Relaxed structures: Ag2InSnTe4

In Ag2InSnTe4, one Sn atom in 4 was replaced by Al or Ti. All runs used one cell of 32 atoms, in which the atoms and the lattice relaxed.

Ag2InSnTe4 (I-42m), relaxed in r2SCAN:
{"group": "I-42m", "cell": {"a": 6.595, "c": 12.934}, "sites": [["Ag", "4d", 0, 0.5, 0.25], ["In", "2a", 0, 0, 0], ["Sn", "2b", 0, 0, 0.5], ["Te", "8i", 0.2424, 0.2424, 0.8686]]}

Ag2InSnTe4 (I-42m), relaxed in PBEsol:
{"group": "I-42m", "cell": {"a": 6.546, "c": 12.689}, "sites": [["Ag", "4d", 0, 0.5, 0.25], ["In", "2a", 0, 0, 0], ["Sn", "2b", 0, 0, 0.5], ["Te", "8i", 0.2428, 0.2428, 0.866]]}

Ag2InSnTe4 (I-42m), relaxed in r2SCAN+rVV10:
{"group": "I-42m", "cell": {"a": 6.566, "c": 12.793}, "sites": [["Ag", "4d", 0, 0.5, 0.25], ["In", "2a", 0, 0, 0], ["Sn", "2b", 0, 0, 0.5], ["Te", "8i", 0.2425, 0.2425, 0.8681]]}

Al substituting for Sn in Ag2InSnTe4 (I-42m), 1 in 4, relaxed in r2SCAN:
{"group": "I-4m2", "cell": {"a": 9.187, "c": 26.11}, "sites": [["Ag", "16j", 0.2436, 0.2452, 0.3766], ["Al", "2b", 0, 0, 0.5], ["In", "4e", 0, 0, 0.2456], ["In", "4f", 0, 0.5, 0.5008], ["Sn", "2a", 0, 0, 0], ["Sn", "2c", 0, 0.5, 0.25], ["Sn", "2d", 0, 0.5, 0.75], ["Te", "8i", 0, 0.2377, 0.4405], ["Te", "8i", 0, 0.239, 0.6864], ["Te", "8i", 0, 0.2472, 0.1815], ["Te", "8i", 0, 0.2582, 0.9333]]}

Al substituting for Sn in Ag2InSnTe4 (I-42m), 1 in 4, relaxed in PBEsol:
{"group": "I-4m2", "cell": {"a": 9.133, "c": 25.574}, "sites": [["Ag", "16j", 0.2442, 0.2461, 0.3766], ["Al", "2b", 0, 0, 0.5], ["In", "4e", 0, 0, 0.2461], ["In", "4f", 0, 0.5, 0.5005], ["Sn", "2a", 0, 0, 0], ["Sn", "2c", 0, 0.5, 0.25], ["Sn", "2d", 0, 0.5, 0.75], ["Te", "8i", 0, 0.2381, 0.439], ["Te", "8i", 0, 0.2397, 0.6848], ["Te", "8i", 0, 0.2474, 0.1804], ["Te", "8i", 0, 0.2577, 0.9321]]}

Al substituting for Sn in Ag2InSnTe4 (I-42m), 1 in 4, relaxed in r2SCAN+rVV10:
{"group": "I-4m2", "cell": {"a": 9.136, "c": 25.895}, "sites": [["Ag", "16j", 0.2435, 0.2447, 0.3766], ["Al", "2b", 0, 0, 0.5], ["In", "4e", 0, 0, 0.2451], ["In", "4f", 0, 0.5, 0.5006], ["Sn", "2a", 0, 0, 0], ["Sn", "2c", 0, 0.5, 0.25], ["Sn", "2d", 0, 0.5, 0.75], ["Te", "8i", 0, 0.2378, 0.4402], ["Te", "8i", 0, 0.2386, 0.6864], ["Te", "8i", 0, 0.2479, 0.1809], ["Te", "8i", 0, 0.2585, 0.933]]}

Ti substituting for Sn in Ag2InSnTe4 (I-42m), 1 in 4, spin-polarized, relaxed in r2SCAN:
{"group": "I-4m2", "cell": {"a": 9.241, "c": 25.907}, "sites": [["Ag", "16j", 0.2448, 0.2469, 0.3763], ["In", "4e", 0, 0, 0.2465], ["In", "4f", 0, 0.5, 0.0003], ["Sn", "2a", 0, 0, 0], ["Sn", "2c", 0, 0.5, 0.25], ["Sn", "2d", 0, 0.5, 0.75], ["Te", "8i", 0, 0.2388, 0.6857], ["Te", "8i", 0, 0.2415, 0.4403], ["Te", "8i", 0, 0.2464, 0.1819], ["Te", "8i", 0, 0.2579, 0.9336], ["Ti", "2b", 0, 0, 0.5]]}

Ti substituting for Sn in Ag2InSnTe4 (I-42m), 1 in 4, spin-polarized, relaxed in PBEsol:
{"group": "I-4m2", "cell": {"a": 9.166, "c": 25.434}, "sites": [["Ag", "16j", 0.2456, 0.246, 0.3763], ["In", "4e", 0, 0, 0.2455], ["In", "4f", 0, 0.5, 0.0015], ["Sn", "2a", 0, 0, 0], ["Sn", "2c", 0, 0.5, 0.25], ["Sn", "2d", 0, 0.5, 0.75], ["Te", "8i", 0, 0.2364, 0.439], ["Te", "8i", 0, 0.2384, 0.685], ["Te", "8i", 0, 0.2474, 0.1799], ["Te", "8i", 0, 0.259, 0.9326], ["Ti", "2b", 0, 0, 0.5]]}

Ti substituting for Sn in Ag2InSnTe4 (I-42m), 1 in 4, spin-polarized, relaxed in r2SCAN+rVV10:
{"group": "I-4m2", "cell": {"a": 9.195, "c": 25.658}, "sites": [["Ag", "16j", 0.2448, 0.2464, 0.3764], ["In", "4e", 0, 0, 0.246], ["In", "4f", 0, 0.5, 0.0007], ["Sn", "2a", 0, 0, 0], ["Sn", "2c", 0, 0.5, 0.25], ["Sn", "2d", 0, 0.5, 0.75], ["Te", "8i", 0, 0.2387, 0.6858], ["Te", "8i", 0, 0.2413, 0.4399], ["Te", "8i", 0, 0.2469, 0.1814], ["Te", "8i", 0, 0.2584, 0.9334], ["Ti", "2b", 0, 0, 0.5]]}
